Relaxed structures: Mg2BrI3

In Mg2BrI3, a fraction x of the Br atoms was replaced by Cl. Every composition used one cell of 12 atoms with 2 of these sites, and the atoms and the lattice relaxed.

Mg2BrI3 (Pm), relaxed in r2SCAN+D3(BJ)-ATM (our DFT code):
{"group": "Pm", "cell": {"a": 6.853, "b": 4.089, "c": 7.057, "beta": 90.45}, "sites": [["Br", "1b", 0.7931, 0.5, 0.835], ["I", "1a", 0.2523, 0, 0.6743], ["I", "1a", 0.7563, 0, 0.3373], ["I", "1b", 0.2442, 0.5, 0.1727], ["Mg", "1a", 0.9986, 0, 0.9994], ["Mg", "1b", 0.003, 0.5, 0.5105]]}

Mg2BrI3 (Pm), relaxed in SCAN+rVV10 (VASP):
{"group": "Pm", "cell": {"a": 6.807, "b": 4.083, "c": 7.047, "beta": 90.42}, "sites": [["Br", "1a", 0.7919, 0, 0.8349], ["I", "1a", 0.2452, 0, 0.1724], ["I", "1b", 0.2542, 0.5, 0.6743], ["I", "1b", 0.7548, 0.5, 0.3375], ["Mg", "1a", 0.0032, 0, 0.5108], ["Mg", "1b", 0.9981, 0.5, 0.9992]]}

Mg4BrClI6 (Cm), relaxed in rVV10 (our DFT code):
{"group": "Cm", "cell": {"a": 13.448, "b": 8.212, "c": 9.695, "beta": 133.16}, "sites": [["Br", "2a", 0.2761, 0.5, 0.8328], ["Cl", "2a", 0.2604, 0, 0.8325], ["I", "2a", 0.2114, 0, 0.1733], ["I", "2a", 0.2135, 0.5, 0.1728], ["I", "4b", 0.0451, 0.2504, 0.3367], ["I", "4b", 0.4577, 0.2492, 0.6768], ["Mg", "2a", 0.0042, 0.5, 0.511], ["Mg", "2a", 0.0072, 0, 0.5156], ["Mg", "4b", 0.2516, 0.2462, 0.9966]]}

Mg4BrClI6 (Cm), relaxed in r2SCAN+D3(BJ) (our DFT code):
{"group": "Cm", "cell": {"a": 13.628, "b": 8.128, "c": 9.703, "beta": 133.82}, "sites": [["Br", "2a", 0.2725, 0.5, 0.8331], ["Cl", "2a", 0.2579, 0, 0.8331], ["I", "2a", 0.2147, 0, 0.1744], ["I", "2a", 0.2169, 0.5, 0.1739], ["I", "4b", 0.0421, 0.2504, 0.3362], ["I", "4b", 0.4608, 0.2493, 0.6758], ["Mg", "2a", 0.0046, 0.5, 0.5107], ["Mg", "2a", 0.0074, 0, 0.5152], ["Mg", "4b", 0.2509, 0.2464, 0.9969]]}

Mg4BrClI6 (Cm), relaxed in LDA (VASP):
{"group": "Cm", "cell": {"a": 13.25, "b": 7.988, "c": 9.489, "beta": 133.5}, "sites": [["Br", "2a", 0.2753, 0.5, 0.833], ["Cl", "2a", 0.26, 0, 0.8331], ["I", "2a", 0.2117, 0, 0.174], ["I", "2a", 0.2143, 0.5, 0.1735], ["I", "4b", 0.0453, 0.2504, 0.3367], ["I", "4b", 0.4577, 0.2494, 0.676], ["Mg", "2a", 0.0043, 0.5, 0.5107], ["Mg", "2a", 0.0073, 0, 0.5151], ["Mg", "4b", 0.2514, 0.2464, 0.9968]]}

Mg4BrClI6 (Cm), relaxed in r2SCAN+D3(BJ)-ATM (our DFT code):
{"group": "Cm", "cell": {"a": 13.722, "b": 8.138, "c": 9.742, "beta": 133.99}, "sites": [["Br", "2a", 0.2717, 0.5, 0.8331], ["Cl", "2a", 0.257, 0, 0.8333], ["I", "2a", 0.2156, 0, 0.1746], ["I", "2a", 0.2177, 0.5, 0.1741], ["I", "4b", 0.0414, 0.2504, 0.3361], ["I", "4b", 0.4615, 0.2493, 0.6755], ["Mg", "2a", 0.0047, 0.5, 0.5106], ["Mg", "2a", 0.0075, 0, 0.5152], ["Mg", "4b", 0.2508, 0.2464, 0.997]]}

Mg4BrClI6 (Cm), relaxed in SCAN+rVV10 (VASP):
{"group": "Cm", "cell": {"a": 13.632, "b": 8.126, "c": 9.675, "beta": 133.68}, "sites": [["Br", "2a", 0.2712, 0.5, 0.8311], ["Cl", "2a", 0.2567, 0, 0.8314], ["I", "2a", 0.2158, 0, 0.1756], ["I", "2a", 0.2184, 0.5, 0.1752], ["I", "4b", 0.0416, 0.2504, 0.3353], ["I", "4b", 0.4612, 0.2494, 0.6774], ["Mg", "2a", 0.0045, 0.5, 0.5111], ["Mg", "2a", 0.0076, 0, 0.5157], ["Mg", "4b", 0.251, 0.2462, 0.9964]]}

Mg2ClI3 (Pm), relaxed in HSE06+D3 (VASP):
{"group": "Pm", "cell": {"a": 6.953, "b": 4.044, "c": 6.975, "beta": 91.14}, "sites": [["Cl", "1b", 0.1686, 0.5, 0.1799], ["I", "1a", 0.3234, 0, 0.7524], ["I", "1a", 0.666, 0, 0.2454], ["I", "1b", 0.8232, 0.5, 0.7664], ["Mg", "1a", 0.0049, 0, 0.0065], ["Mg", "1b", 0.4848, 0.5, 0.0021]]}

Mg2ClI3 (Pm), relaxed in rVV10 (our DFT code):
{"group": "Pm", "cell": {"a": 6.721, "b": 4.087, "c": 7.02, "beta": 91.21}, "sites": [["Cl", "1a", 0.8077, 0, 0.8299], ["I", "1a", 0.2448, 0, 0.1752], ["I", "1b", 0.2623, 0.5, 0.679], ["I", "1b", 0.7431, 0.5, 0.335], ["Mg", "1a", 0.9996, 0, 0.5159], ["Mg", "1b", 0.9899, 0.5, 0.9942]]}

Mg2ClI3 (Pm), relaxed in r2SCAN+D3(BJ) (our DFT code):
{"group": "Pm", "cell": {"a": 6.813, "b": 4.046, "c": 6.951, "beta": 91.23}, "sites": [["Cl", "1b", 0.8137, 0.5, 0.8306], ["I", "1a", 0.2551, 0, 0.6778], ["I", "1a", 0.7486, 0, 0.3345], ["I", "1b", 0.2394, 0.5, 0.1762], ["Mg", "1a", 0.9919, 0, 0.9946], ["Mg", "1b", 0.9988, 0.5, 0.5154]]}

Mg2ClI3 (Pm), relaxed in LDA (VASP):
{"group": "Pm", "cell": {"a": 6.635, "b": 3.976, "c": 6.836, "beta": 91.18}, "sites": [["Cl", "1a", 0.8097, 0, 0.8309], ["I", "1a", 0.2443, 0, 0.1757], ["I", "1b", 0.2607, 0.5, 0.6777], ["I", "1b", 0.7429, 0.5, 0.3352], ["Mg", "1a", 0.9991, 0, 0.5152], ["Mg", "1b", 0.9907, 0.5, 0.9944]]}

Mg2ClI3 (Pm), relaxed in r2SCAN+D3(BJ)-ATM (our DFT code):
{"group": "Pm", "cell": {"a": 6.863, "b": 4.051, "c": 6.959, "beta": 91.25}, "sites": [["Cl", "1b", 0.8156, 0.5, 0.8306], ["I", "1a", 0.253, 0, 0.6776], ["I", "1a", 0.75, 0, 0.3343], ["I", "1b", 0.2379, 0.5, 0.1765], ["Mg", "1a", 0.9924, 0, 0.9947], ["Mg", "1b", 0.9985, 0.5, 0.5153]]}
